Relaxed structures: HgTe

A uniaxial stress strained HgTe along [111]. Positive strain is tensile. The atoms and the rest of the lattice relaxed, so that the only stress is the imposed one.

HgTe (F-43m), relaxed in rSCAN (VASP):
{"group": "F-43m", "cell": {"a": 6.587}, "sites": [["Hg", "4a", 0, 0, 0], ["Te", "4c", 0.25, 0.25, 0.25]]}

HgTe (F-43m), +1% uniaxial strain along [111], relaxed in r2SCAN (VASP):
{"group": "R3m", "cell": {"a": 4.639, "c": 11.51}, "sites": [["Hg", "3a", 0, 0, 0.9991], ["Te", "3a", 0, 0, 0.7509]]}

HgTe (F-43m), +1% uniaxial strain along [111], relaxed in PBEsol (VASP):
{"group": "R3m", "cell": {"a": 4.596, "c": 11.403}, "sites": [["Hg", "3a", 0, 0, 0.9991], ["Te", "3a", 0, 0, 0.7509]]}

HgTe (F-43m), +1% uniaxial strain along [111], relaxed in LDA (GPAW):
{"group": "R3m", "cell": {"a": 4.531, "c": 11.245}, "sites": [["Hg", "3a", 0, 0, 0.001], ["Te", "3a", 0, 0, 0.249]]}

HgTe (F-43m), +1% uniaxial strain along [111], relaxed in optPBE-vdW (VASP):
{"group": "R3m", "cell": {"a": 4.717, "c": 11.705}, "sites": [["Hg", "3a", 0, 0, 0.0009], ["Te", "3a", 0, 0, 0.2491]]}

HgTe (F-43m), +1% uniaxial strain along [111], relaxed in rSCAN (VASP):
{"group": "R3m", "cell": {"a": 4.645, "c": 11.524}, "sites": [["Hg", "3a", 0, 0, 0.0009], ["Te", "3a", 0, 0, 0.2491]]}

HgTe (F-43m), +2% uniaxial strain along [111], relaxed in r2SCAN (VASP):
{"group": "R3m", "cell": {"a": 4.626, "c": 11.624}, "sites": [["Hg", "3a", 0, 0, 0.0017], ["Te", "3a", 0, 0, 0.2483]]}

HgTe (F-43m), +2% uniaxial strain along [111], relaxed in PBEsol (VASP):
{"group": "R3m", "cell": {"a": 4.583, "c": 11.516}, "sites": [["Hg", "3a", 0, 0, 0.9982], ["Te", "3a", 0, 0, 0.7518]]}

HgTe (F-43m), +2% uniaxial strain along [111], relaxed in LDA (GPAW):
{"group": "R3m", "cell": {"a": 4.518, "c": 11.356}, "sites": [["Hg", "3a", 0, 0, 0.9981], ["Te", "3a", 0, 0, 0.7519]]}

HgTe (F-43m), +2% uniaxial strain along [111], relaxed in optPBE-vdW (VASP):
{"group": "R3m", "cell": {"a": 4.704, "c": 11.821}, "sites": [["Hg", "3a", 0, 0, 0.9983], ["Te", "3a", 0, 0, 0.7517]]}

HgTe (F-43m), +2% uniaxial strain along [111], relaxed in rSCAN (VASP):
{"group": "R3m", "cell": {"a": 4.632, "c": 11.638}, "sites": [["Hg", "3a", 0, 0, 0.9983], ["Te", "3a", 0, 0, 0.7517]]}

HgTe (F-43m), +3% uniaxial strain along [111], relaxed in r2SCAN (VASP):
{"group": "R3m", "cell": {"a": 4.614, "c": 11.738}, "sites": [["Hg", "3a", 0, 0, 0.0025], ["Te", "3a", 0, 0, 0.2475]]}

HgTe (F-43m), +3% uniaxial strain along [111], relaxed in PBEsol (VASP):
{"group": "R3m", "cell": {"a": 4.571, "c": 11.628}, "sites": [["Hg", "3a", 0, 0, 0.9975], ["Te", "3a", 0, 0, 0.7525]]}

HgTe (F-43m), +3% uniaxial strain along [111], relaxed in LDA (GPAW):
{"group": "R3m", "cell": {"a": 4.505, "c": 11.467}, "sites": [["Hg", "3a", 0, 0, 0.9973], ["Te", "3a", 0, 0, 0.7527]]}

HgTe (F-43m), +3% uniaxial strain along [111], relaxed in optPBE-vdW (VASP):
{"group": "R3m", "cell": {"a": 4.692, "c": 11.937}, "sites": [["Hg", "3a", 0, 0, 0.9975], ["Te", "3a", 0, 0, 0.7525]]}

HgTe (F-43m), +3% uniaxial strain along [111], relaxed in rSCAN (VASP):
{"group": "R3m", "cell": {"a": 4.62, "c": 11.752}, "sites": [["Hg", "3a", 0, 0, 0.0025], ["Te", "3a", 0, 0, 0.2475]]}

HgTe (F-43m), +3% uniaxial strain along [111], other dimensions held, relaxed in r2SCAN (VASP):
{"group": "R3m", "cell": {"a": 4.652, "c": 11.738}, "sites": [["Hg", "3a", 0, 0, 0.9982], ["Te", "3a", 0, 0, 0.7518]]}

HgTe (F-43m), +3% uniaxial strain along [111], other dimensions held, relaxed in PBEsol (VASP):
{"group": "R3m", "cell": {"a": 4.609, "c": 11.628}, "sites": [["Hg", "3a", 0, 0, 0.9981], ["Te", "3a", 0, 0, 0.7519]]}

HgTe (F-43m), +3% uniaxial strain along [111], other dimensions held, relaxed in LDA (GPAW):
{"group": "R3m", "cell": {"a": 4.545, "c": 11.467}, "sites": [["Hg", "3a", 0, 0, 0.002], ["Te", "3a", 0, 0, 0.248]]}

HgTe (F-43m), +3% uniaxial strain along [111], other dimensions held, relaxed in optPBE-vdW (VASP):
{"group": "R3m", "cell": {"a": 4.731, "c": 11.937}, "sites": [["Hg", "3a", 0, 0, 0.0018], ["Te", "3a", 0, 0, 0.2482]]}

HgTe (F-43m), +3% uniaxial strain along [111], other dimensions held, relaxed in rSCAN (VASP):
{"group": "R3m", "cell": {"a": 4.658, "c": 11.752}, "sites": [["Hg", "3a", 0, 0, 0.9982], ["Te", "3a", 0, 0, 0.7518]]}
